Computed properties of Nb2FeIr2CoAl2 (P-4m2)

This crystal was derived from Ti2FeIr2CoAl2 (P-4m2) by replacing Ti by Nb.

Method
The geometry is from PBEsol (our DFT code, 420 eV cutoff) under symmetry constraints. Single-point runs followed with r2SCAN (VASP). Values from the hybrid HSE06 (our DFT code) follow a separate relaxation.

Computing times, on virtual CPUs of a shared Intel Xeon server
Method | k-points | One run
PBEsol (our DFT code) | 10×10×7 | 2.4 min on 2 CPUs
r2SCAN (VASP) | 10×10×7 | not given
HSE06 (our DFT code) | 8×8×6 | 2.3 min on 12 CPUs
PBEsol+DMFT (w2dynamics) | 10×10×8 | not given
One run is the wall time to compute the 8-atom cell from scratch, at fixed geometry with those k-points, plus any analysis of its bands, orbitals and charges, which differs between methods. DMFT's k-points and times are for primitive cells, which can have fewer atoms, and one run covers its bands and all the iterations of its loop.

The density of states is a broadened average over interpolated bands, and can be 20% or more from the value at the Fermi level itself. Bulk Nb2FeIr2CoAl2 was computed with parallel spins. At its relaxed geometry under PBEsol, the lower of two antiparallel starts ends within 15 meV per magnetic atom, so the true order is left open.

Structure
The crystal is tetragonal (P-4m2). Its primitive cell in POSCAR format:
Nb2FeIr2CoAl2
1.0
4.3014 0 0
0 4.3014 0
0 0 6.0635
Al Nb Fe Co Ir
2 2 1 1 2
Direct
0 0.5 0.7488
0.5 0 0.2512
0 0.5 0.2471
0.5 0 0.7529
0 0 0
0.5 0.5 0.5
0.5 0.5 0
0 0 0.5

Properties
Property | PBEsol | r2SCAN | HSE06
Formation energy (eV/atom) | −0.519 | n/a | n/a
Spin moment per atom (μB) | 0.36 | 0.37 | 0.62
Volume per atom (Å³) | 14.02 | n/a | n/a
Density of states at E_F (states/eV per atom) | 0.52 | 0.38 | n/a

It has no band gap in PBEsol. The machine-learned potential MACE-MPA-0 has no result, as it relaxes the crystal to another structure. Dynamical mean-field theory (PBEsol+DMFT in w2dynamics; U = 7.3 eV and J = 0.88 eV on Co d; U = 6.6 eV and J = 0.82 eV on Fe d; U = 3 eV and J = 0.48 eV on Nb d) describes the paramagnet at 600 K. Such results depend on U and J. The paramagnet is a bad metal, in which d electrons of Co scatter too strongly to form quasiparticles, so it has no mass enhancement. It has unscreened d moments of up to 1.4 μB.